Relaxed structures: Hf2Te3S3

The amount of Zr in a sheet of strained Hf2Te3S3 was varied, by putting it in place of one Hf atom (10-fold site) in cells of 48, 32 and 16 atoms. In each cell the atoms relaxed at a fixed lattice.

Zr substituting for Hf (10-fold site) in a sheet of Hf2Te3S3, under +1% of biaxial strain in its plane, 8.33% Zr, relaxed in PBEsol:
48
Lattice="11.1397 -5.962 0 0 11.924 0 0 0 19.4294" pbc="T T F"
S 0 1.932 6.433
S 7.44 -3.943 6.477
S 3.7 2.019 6.477
S 7.414 2.072 6.489
S 3.725 8.034 6.489
S 0 8.076 6.505
S 3.736 -0.069 6.64
S 7.404 5.893 6.64
S 7.448 -0.015 6.661
S 3.691 5.947 6.661
S 0 5.986 6.663
S 0 11.776 6.672
Hf 1.854 0.971 8.017
Hf 5.567 1.036 8.027
Hf 9.281 1.096 8.043
Hf 9.285 6.933 8.017
Hf 5.573 6.998 8.027
Hf 1.859 7.058 8.043
S 5.581 -1.231 9.211
S 9.29 -1.185 9.217
S 5.558 4.731 9.211
S 9.253 4.675 9.19
S 1.85 4.777 9.217
S 1.887 10.637 9.19
Te 0 1.757 10.08
Te 3.7 1.755 10.097
Te 7.41 1.767 10.124
Te 0 7.73 10.141
Te 3.73 7.729 10.124
Te 7.44 7.717 10.097
Hf 3.72 -1.166 10.984
Hf 7.435 -1.141 10.983
Hf 0 4.832 10.988
Hf 3.705 4.821 10.983
Hf 7.42 4.796 10.984
Zr 0 10.74 10.989
Te 5.591 -2.609 12.764
Te 9.291 -2.614 12.751
Te 1.861 0.217 12.799
Te 5.567 0.213 12.814
Te 9.28 0.219 12.834
Te 1.848 3.348 12.751
Te 9.263 3.347 12.787
Te 5.549 3.353 12.764
Te 1.859 6.18 12.834
Te 5.572 6.175 12.814
Te 9.279 6.179 12.799
Te 1.876 9.309 12.787

Zr substituting for Hf (10-fold site) in a sheet of Hf2Te3S3, under +1% of biaxial strain in its plane, 12.5% Zr, relaxed in PBEsol:
32
Lattice="7.4265 5.962 0 -7.4265 5.962 0 0 0 19.4294" pbc="T T F"
S 0 1.967 6.43
S -3.721 8.004 6.469
S 0 8.005 6.46
S 3.721 8.004 6.469
S -3.697 5.918 6.639
S 3.697 5.918 6.639
S 0 5.922 6.661
S 0 11.813 6.671
Hf -5.571 6.971 8.019
Hf -1.857 7.02 8.026
Hf 1.857 7.02 8.026
Hf 5.571 6.971 8.019
S -5.54 4.712 9.203
S 5.54 4.712 9.203
S -1.853 4.756 9.225
S 1.853 4.756 9.225
Te 0 1.764 10.085
Te -3.723 7.722 10.099
Te 0 7.73 10.108
Te 3.723 7.722 10.099
Hf -3.711 4.818 10.989
Hf 0 4.831 10.989
Hf 3.711 4.818 10.989
Zr 0 10.761 10.989
Te -1.85 3.357 12.765
Te 1.85 3.357 12.765
Te -5.568 6.18 12.835
Te -1.857 6.182 12.846
Te 1.857 6.182 12.846
Te 5.568 6.18 12.835
Te -1.871 9.317 12.782
Te 1.871 9.317 12.782

Zr substituting for Hf (10-fold site) in a sheet of Hf2Te3S3, under +1% of biaxial strain in its plane, 25% Zr, relaxed in PBEsol:
16
Lattice="3.7132 -5.962 0 3.7132 5.962 0 0 0 19.4294" pbc="T T F"
S 3.713 -3.992 6.429
S 3.713 2.044 6.477
S 3.713 -0.045 6.623
S 3.713 5.854 6.674
Hf 1.856 1.015 8.017
Hf 5.571 1.015 8.017
S 1.882 -1.235 9.212
S 5.545 -1.235 9.212
Te 3.713 -4.195 10.089
Te 3.713 1.756 10.095
Hf 3.713 -1.119 10.993
Zr 3.713 4.831 10.991
Te 1.865 -2.583 12.775
Te 5.562 -2.583 12.775
Te 1.858 0.237 12.858
Te 5.568 0.237 12.858
